Relaxed structures: InAlSn2

In InAlSn2, every Sn atom was replaced by Si, Ge or Pb. Each began in the structure of InAlSn2, and the atoms and the lattice relaxed within its symmetry.

InAlSn2 (P4/mmm), relaxed in r2SCAN (our DFT code):
{"group": "P4/mmm", "cell": {"a": 3.412, "c": 8.489}, "sites": [["Al", "1b", 0, 0, 0.5], ["In", "1a", 0, 0, 0], ["Sn", "2h", 0.5, 0.5, 0.2821]]}

InAlSn2 (P4/mmm), relaxed in PBEsol (our DFT code):
{"group": "P4/mmm", "cell": {"a": 3.396, "c": 8.348}, "sites": [["Al", "1b", 0, 0, 0.5], ["In", "1a", 0, 0, 0], ["Sn", "2h", 0.5, 0.5, 0.2769]]}

InAlSn2 (P4/mmm), relaxed in rev-vdW-DF2 (VASP):
{"group": "P4/mmm", "cell": {"a": 3.439, "c": 8.48}, "sites": [["Al", "1b", 0, 0, 0.5], ["In", "1a", 0, 0, 0], ["Sn", "2h", 0.5, 0.5, 0.2789]]}

InAlSn2 (P4/mmm), relaxed in r2SCAN-L (VASP):
{"group": "P4/mmm", "cell": {"a": 3.429, "c": 8.533}, "sites": [["Al", "1b", 0, 0, 0.5], ["In", "1a", 0, 0, 0], ["Sn", "2h", 0.5, 0.5, 0.2851]]}

InAlSn2 (P4/mmm), relaxed in SCAN (VASP):
{"group": "P4/mmm", "cell": {"a": 3.37, "c": 8.683}, "sites": [["Al", "1b", 0, 0, 0.5], ["In", "1a", 0, 0, 0], ["Sn", "2h", 0.5, 0.5, 0.2867]]}

InAlSn2 (P4/mmm), relaxed in HSE06 (our DFT code) (doubtful: it relaxed to a cell whose proportions differ from the given one's by over 8%):
{"group": "P4/mmm", "cell": {"a": 3.268, "c": 9.285}, "sites": [["Al", "1b", 0, 0, 0.5], ["In", "1a", 0, 0, 0], ["Sn", "2h", 0.5, 0.5, 0.2766]]}

InAlSn2 (P4/mmm), relaxed in LDA (SIESTA):
{"group": "P4/mmm", "cell": {"a": 3.384, "c": 8.263}, "sites": [["Al", "1b", 0, 0, 0.5], ["In", "1a", 0, 0, 0], ["Sn", "2h", 0.5, 0.5, 0.2756]]}

InAlSi2 (P4/mmm), unstable to distortion according to a learned potential, relaxed in PBEsol (our DFT code):
{"group": "P4/mmm", "cell": {"a": 3.406, "c": 6.278}, "sites": [["Al", "1b", 0, 0, 0.5], ["In", "1a", 0, 0, 0], ["Si", "2h", 0.5, 0.5, 0.3038]]}

InAlSi2 (P4/mmm), unstable to distortion according to a learned potential, relaxed in rev-vdW-DF2 (VASP):
{"group": "P4/mmm", "cell": {"a": 3.434, "c": 6.497}, "sites": [["Al", "1b", 0, 0, 0.5], ["In", "1a", 0, 0, 0], ["Si", "2h", 0.5, 0.5, 0.3105]]}

InAlSi2 (P4/mmm), unstable to distortion according to a learned potential, relaxed in r2SCAN-L (VASP):
{"group": "P4/mmm", "cell": {"a": 3.457, "c": 6.369}, "sites": [["Al", "1b", 0, 0, 0.5], ["In", "1a", 0, 0, 0], ["Si", "2h", 0.5, 0.5, 0.315]]}

InAlSi2 (P4/mmm), unstable to distortion according to a learned potential, relaxed in SCAN (VASP):
{"group": "P4/mmm", "cell": {"a": 3.416, "c": 6.293}, "sites": [["Al", "1b", 0, 0, 0.5], ["In", "1a", 0, 0, 0], ["Si", "2h", 0.5, 0.5, 0.3062]]}

InAlSi2 (P4/mmm), unstable to distortion according to a learned potential, relaxed in HSE06 (our DFT code) (doubtful: it relaxed to a cell whose proportions differ from the given one's by over 8%):
{"group": "P4/mmm", "cell": {"a": 3.351, "c": 6.732}, "sites": [["Al", "1b", 0, 0, 0.5], ["In", "1a", 0, 0, 0], ["Si", "2h", 0.5, 0.5, 0.313]]}

InAlSi2 (P4/mmm), unstable to distortion according to a learned potential, relaxed in LDA (SIESTA):
{"group": "P4/mmm", "cell": {"a": 3.392, "c": 6.237}, "sites": [["Al", "1b", 0, 0, 0.5], ["In", "1a", 0, 0, 0], ["Si", "2h", 0.5, 0.5, 0.3029]]}

InAlGe2 (P4/mmm), relaxed in r2SCAN (our DFT code):
{"group": "P4/mmm", "cell": {"a": 3.411, "c": 7.002}, "sites": [["Al", "1b", 0, 0, 0.5], ["Ge", "2h", 0.5, 0.5, 0.3028], ["In", "1a", 0, 0, 0]]}

InAlGe2 (P4/mmm), relaxed in PBEsol (our DFT code):
{"group": "P4/mmm", "cell": {"a": 3.399, "c": 6.874}, "sites": [["Al", "1b", 0, 0, 0.5], ["Ge", "2h", 0.5, 0.5, 0.2962], ["In", "1a", 0, 0, 0]]}

InAlGe2 (P4/mmm), relaxed in rev-vdW-DF2 (VASP):
{"group": "P4/mmm", "cell": {"a": 3.444, "c": 7.019}, "sites": [["Al", "1b", 0, 0, 0.5], ["Ge", "2h", 0.5, 0.5, 0.3007], ["In", "1a", 0, 0, 0]]}

InAlGe2 (P4/mmm), relaxed in r2SCAN-L (VASP):
{"group": "P4/mmm", "cell": {"a": 3.426, "c": 7.036}, "sites": [["Al", "1b", 0, 0, 0.5], ["Ge", "2h", 0.5, 0.5, 0.3041], ["In", "1a", 0, 0, 0]]}

InAlGe2 (P4/mmm), relaxed in SCAN (VASP):
{"group": "P4/mmm", "cell": {"a": 3.394, "c": 6.898}, "sites": [["Al", "1b", 0, 0, 0.5], ["Ge", "2h", 0.5, 0.5, 0.2986], ["In", "1a", 0, 0, 0]]}

InAlGe2 (P4/mmm), relaxed in HSE06 (our DFT code) (doubtful: it relaxed to a cell whose proportions differ from the given one's by over 8%):
{"group": "P4/mmm", "cell": {"a": 3.228, "c": 7.906}, "sites": [["Al", "1b", 0, 0, 0.5], ["Ge", "2h", 0.5, 0.5, 0.3038], ["In", "1a", 0, 0, 0]]}

InAlGe2 (P4/mmm), relaxed in LDA (SIESTA):
{"group": "P4/mmm", "cell": {"a": 3.384, "c": 6.841}, "sites": [["Al", "1b", 0, 0, 0.5], ["Ge", "2h", 0.5, 0.5, 0.2951], ["In", "1a", 0, 0, 0]]}

InAlPb2 (P4/mmm), relaxed in PBEsol (our DFT code):
{"group": "P4/mmm", "cell": {"a": 3.503, "c": 8.527}, "sites": [["Al", "1b", 0, 0, 0.5], ["In", "1a", 0, 0, 0], ["Pb", "2h", 0.5, 0.5, 0.2766]]}

InAlPb2 (P4/mmm), relaxed in rev-vdW-DF2 (VASP):
{"group": "P4/mmm", "cell": {"a": 3.548, "c": 8.655}, "sites": [["Al", "1b", 0, 0, 0.5], ["In", "1a", 0, 0, 0], ["Pb", "2h", 0.5, 0.5, 0.2787]]}

InAlPb2 (P4/mmm), relaxed in r2SCAN-L (VASP):
{"group": "P4/mmm", "cell": {"a": 3.559, "c": 8.726}, "sites": [["Al", "1b", 0, 0, 0.5], ["In", "1a", 0, 0, 0], ["Pb", "2h", 0.5, 0.5, 0.2827]]}

InAlPb2 (P4/mmm), relaxed in SCAN (VASP):
{"group": "P4/mmm", "cell": {"a": 3.518, "c": 8.587}, "sites": [["Al", "1b", 0, 0, 0.5], ["In", "1a", 0, 0, 0], ["Pb", "2h", 0.5, 0.5, 0.2832]]}

InAlPb2 (P4/mmm), relaxed in HSE06 (our DFT code) (doubtful: it relaxed to a cell whose proportions differ from the given one's by over 8%):
{"group": "P4/mmm", "cell": {"a": 3.382, "c": 9.443}, "sites": [["Al", "1b", 0, 0, 0.5], ["In", "1a", 0, 0, 0], ["Pb", "2h", 0.5, 0.5, 0.2725]]}

InAlPb2 (P4/mmm), relaxed in LDA (SIESTA):
{"group": "P4/mmm", "cell": {"a": 3.483, "c": 8.429}, "sites": [["Al", "1b", 0, 0, 0.5], ["In", "1a", 0, 0, 0], ["Pb", "2h", 0.5, 0.5, 0.275]]}

InAlGe2 (P4/mmm), held on the lattice of InAlSn2, relaxed in r2SCAN (our DFT code):
{"group": "P4/mmm", "cell": {"a": 3.412, "c": 8.49}, "sites": [["Al", "1b", 0, 0, 0.5], ["Ge", "2h", 0.5, 0.5, 0.3328], ["In", "1a", 0, 0, 0]]}

InAlGe2 (P4/mmm), held on the lattice of InAlSn2, relaxed in PBEsol (our DFT code):
{"group": "P4/mmm", "cell": {"a": 3.396, "c": 8.346}, "sites": [["Al", "1b", 0, 0, 0.5], ["Ge", "2h", 0.5, 0.5, 0.3248], ["In", "1a", 0, 0, 0]]}

InAlGe2 (P4/mmm), held on the lattice of InAlSn2, relaxed in rev-vdW-DF2 (VASP):
{"group": "P4/mmm", "cell": {"a": 3.439, "c": 8.479}, "sites": [["Al", "1b", 0, 0, 0.5], ["Ge", "2h", 0.5, 0.5, 0.3284], ["In", "1a", 0, 0, 0]]}

InAlGe2 (P4/mmm), held on the lattice of InAlSn2, relaxed in r2SCAN-L (VASP):
{"group": "P4/mmm", "cell": {"a": 3.43, "c": 8.528}, "sites": [["Al", "1b", 0, 0, 0.5], ["Ge", "2h", 0.5, 0.5, 0.3334], ["In", "1a", 0, 0, 0]]}

InAlGe2 (P4/mmm), held on the lattice of InAlSn2, relaxed in SCAN (VASP):
{"group": "P4/mmm", "cell": {"a": 3.37, "c": 8.68}, "sites": [["Al", "1b", 0, 0, 0.5], ["Ge", "2h", 0.5, 0.5, 0.3362], ["In", "1a", 0, 0, 0]]}

InAlGe2 (P4/mmm), held on the lattice of InAlSn2, relaxed in HSE06 (our DFT code) (doubtful: it relaxed to a cell whose proportions differ from the given one's by over 8%):
{"group": "P4/mmm", "cell": {"a": 3.267, "c": 9.289}, "sites": [["Al", "1b", 0, 0, 0.5], ["Ge", "2h", 0.5, 0.5, 0.3304], ["In", "1a", 0, 0, 0]]}

InAlGe2 (P4/mmm), held on the lattice of InAlSn2, relaxed in LDA (SIESTA):
{"group": "P4/mmm", "cell": {"a": 3.383, "c": 8.266}, "sites": [["Al", "1b", 0, 0, 0.5], ["Ge", "2h", 0.5, 0.5, 0.3218], ["In", "1a", 0, 0, 0]]}
